Relaxed structures: TiSiO4

Films of TiSiO4 with (010) faces were cut to different thicknesses. Each has the bulk's composition, and bare surfaces. Indices refer to the conventional cell of the ordered crystal (Cmmm). The in-plane lattice was held at the bulk's, and all atoms relaxed.

TiSiO4 (Cmmm), relaxed in LDA (Quantum ESPRESSO):
{"group": "Cmmm", "cell": {"a": 6.189, "b": 6.239, "c": 2.764}, "sites": [["O", "4g", 0.2107, 0.5, 0], ["O", "4j", 0, 0.1836, 0.5], ["Si", "2a", 0, 0, 0], ["Ti", "2c", 0, 0.5, 0.5]]}

The (010) surface of TiSiO4 (Cmmm), 6.2 Å film, relaxed in LDA (Quantum ESPRESSO):
12
Lattice="6.1888 0 0 0 2.7641 0 0 0 18.4161" pbc="T T F"
O 3.094 1.382 6.382
Si 3.094 0 7.324
O 1.263 0 7.538
O 4.926 0 7.538
Ti 0 1.382 7.913
O 3.094 1.382 8.712
O 0 1.382 9.704
Ti 3.094 1.382 10.504
O 1.831 0 10.878
O 4.358 0 10.878
Si 0 0 11.092
O 0 1.382 12.035

The (010) surface of TiSiO4 (Cmmm), 9.4 Å film, relaxed in LDA (Quantum ESPRESSO):
18
Lattice="6.1888 0 0 0 2.7641 0 0 0 21.537" pbc="T T F"
O 3.094 1.382 6.491
O 1.245 0 7.521
Si 3.094 0 7.477
O 4.944 0 7.521
Ti 0 1.382 7.784
O 3.094 1.382 8.803
O 0 1.382 9.629
Si 0 0 10.768
O 1.753 0 10.768
O 4.436 0 10.768
Ti 3.094 1.382 10.768
O 0 1.382 11.908
O 3.094 1.382 12.734
Ti 0 1.382 13.753
O 1.245 0 14.016
O 4.944 0 14.016
Si 3.094 0 14.06
O 3.094 1.382 15.046

The (010) surface of TiSiO4 (Cmmm), 12.5 Å film, relaxed in LDA (Quantum ESPRESSO):
24
Lattice="6.1888 0 0 0 2.7641 0 0 0 24.6579" pbc="T T F"
O 3.094 1.382 6.405
Si 3.094 0 7.37
O 1.251 0 7.51
O 4.938 0 7.51
Ti 0 1.382 7.84
O 3.094 1.382 8.723
O 0 1.382 9.661
Ti 3.094 1.382 10.588
O 1.781 0 10.748
O 4.407 0 10.748
Si 0 0 10.9
O 0 1.382 11.961
O 3.094 1.382 12.697
Si 3.094 0 13.758
O 1.313 0 13.91
O 4.876 0 13.91
Ti 0 1.382 14.07
O 3.094 1.382 14.997
O 0 1.382 15.935
Ti 3.094 1.382 16.818
O 1.844 0 17.148
O 4.345 0 17.148
Si 0 0 17.288
O 0 1.382 18.253
